Relaxed structures: CeIn2

In CeIn2, every Ce atom was replaced by Ba, La or Lu. Each began in the structure of CeIn2, and the atoms and the lattice relaxed within its symmetry.

CeIn2 (Cmmm), spin-polarized, relaxed in GAM (VASP):
{"group": "Cmmm", "cell": {"a": 5.244, "b": 9.094, "c": 3.589}, "sites": [["Ce", "2d", 0, 0, 0.5], ["In", "4i", 0, 0.3333, 0]]}

CeIn2 (Cmmm), spin-polarized, relaxed in HSE06 (our DFT code):
{"group": "Cmmm", "cell": {"a": 4.997, "b": 8.663, "c": 3.78}, "sites": [["Ce", "2d", 0, 0, 0.5], ["In", "4i", 0, 0.3335, 0]]}

LaIn2 (Cmmm), unstable to distortion according to a learned potential, relaxed in PBEsol (our DFT code):
{"group": "Cmmm", "cell": {"a": 4.951, "b": 8.575, "c": 3.828}, "sites": [["In", "4i", 0, 0.3334, 0], ["La", "2d", 0, 0, 0.5]]}

LaIn2 (Cmmm), unstable to distortion according to a learned potential, relaxed in GAM (VASP) (doubtful: it relaxed to a cell whose proportions differ from the given one's by over 8%):
{"group": "Cmmm", "cell": {"a": 5.208, "b": 9.029, "c": 3.716}, "sites": [["In", "4i", 0, 0.3333, 0], ["La", "2d", 0, 0, 0.5]]}

LuIn2 (P6/mmm), relaxed in PBEsol (our DFT code) (doubtful):
{"group": "P6/mmm", "cell": {"a": 4.967, "c": 3.292}, "sites": [["In", "2c", "1/3", "2/3", 0], ["Lu", "1b", 0, 0, 0.5]]}

LuIn2 (started in P6/mmm), relaxed in GAM (VASP):
{"group": "Cmmm", "cell": {"a": 5.149, "b": 8.924, "c": 3.346}, "sites": [["In", "4i", 0, 0.3333, 0], ["Lu", "2d", 0, 0, 0.5]]}

LaIn2 (Cmmm), held on the lattice of CeIn2, relaxed in PBEsol (our DFT code):
{"group": "Cmmm", "cell": {"a": 4.973, "b": 8.622, "c": 3.551}, "sites": [["In", "4i", 0, 0.3333, 0], ["La", "2d", 0, 0, 0.5]]}

LaIn2 (Cmmm), held on the lattice of CeIn2, relaxed in GAM (VASP):
{"group": "Cmmm", "cell": {"a": 5.244, "b": 9.094, "c": 3.59}, "sites": [["In", "4i", 0, 0.3333, 0], ["La", "2d", 0, 0, 0.5]]}

LaIn2 (Cmmm), held on the lattice of CeIn2, relaxed in HSE06 (our DFT code):
{"group": "Cmmm", "cell": {"a": 4.996, "b": 8.663, "c": 3.781}, "sites": [["In", "4i", 0, 0.3333, 0], ["La", "2d", 0, 0, 0.5]]}
